Orthorhombic RuNiC from first principles

The starting structure is that of IrPdB (Fdd2), with Pd replaced by Ni, Ir replaced by Ru, and B replaced by C.

VASP relaxed the atoms and the lattice in PBE, with PBE PAW potentials (C, Ni_pv, Ru_pv), a 520 eV cutoff, Gaussian smearing of 0.1 eV and 6×6×6 k-points along the computed cell's own vectors. The spins are collinear and spin–orbit coupling is left out, so no moment has an orbital part. An atom's moment is the part within a sphere round it, so the atoms' moments needn't add up to the cell's.

Computing times, on virtual CPUs of a shared Intel Xeon server
Method | k-points | Work | Runs | Total CPU time
PBE (VASP) | 6×6×6 | 1 cell of 12 atoms, relaxed | 21 | 8.8 h
A total includes any relaxation, mostly from another method's geometry, and further runs for band edges, spin states, other properties or references, whose cells and meshes can differ.

The PBE formation energy is against the pure elements, each relaxed by the same method, and has no fitted corrections. In a test on known compounds, such values lay typically 0.05 eV per atom from measured enthalpies, and over 0.18 in one case of ten.

The crystal is orthorhombic (Fdd2). Its 12-atom cell in POSCAR format:
RuNiC
1.0
0 4.5631 3.0336
4.6334 0 3.0336
4.6334 4.5631 0
C Ni Ru
4 4 4
Direct
0.0406 0.5335 0.9631
0.7872 0.2869 0.7165
0.5335 0.0406 0.4628
0.2869 0.7872 0.2094
0.7469 0.3317 0.0099
0.2401 0.3385 0.5031
0.3385 0.2401 0.9183
0.3317 0.7469 0.9115
0.7256 0.8442 0.0081
0.8279 0.2419 0.4058
0.2419 0.8279 0.5244
0.8442 0.7256 0.4221

Spin moments in μB, in the same order of atoms:
PBE: 0.00 0.00 0.00 0.00 0.00 0.00 0.00 0.00 0.00 0.00 0.00 0.00

Net spin moment of the 12-atom cell: PBE gives 0.00 μB
Formation energy: PBE gives 0.203 eV/atom
Volume: PBE gives 10.69 Å³ per atom

In PBE the state given has no atom with a moment of 0.1 μB or more, and no gap or one of under 0.1 eV. Its spins started with sizes of 1.5 μB on Ni. The crystal was first relaxed from a start with parallel spins, and two other patterns of signs were then tried at that geometry. Both ended with much the same moments as the first. An order that wasn't tried may lie lower. The relaxation kept the symmetry of the atoms and their starting spins. Any distortions of under 0.02 Å were then averaged out.

As the formation energy is positive, the crystal is unstable against its elements in this method.